Relaxed structures: Ti2SnO6

In Ti2SnO6, every Ti atom was replaced by C or Ge. Each began in the structure of Ti2SnO6, and the atoms and the lattice relaxed within its symmetry.

SnGe2O6 (C222), held on the lattice of Ti2SnO6, relaxed in PBEsol:
{"group": "C222", "cell": {"a": 5.736, "b": 10.238, "c": 6.388}, "sites": [["Ge", "4k", 0.25, 0.25, 0.3419], ["O", "4h", 0, 0.2158, 0.5], ["O", "8l", 0.1967, 0.389, 0.182], ["Sn", "2b", 0, 0.5, 0]]}
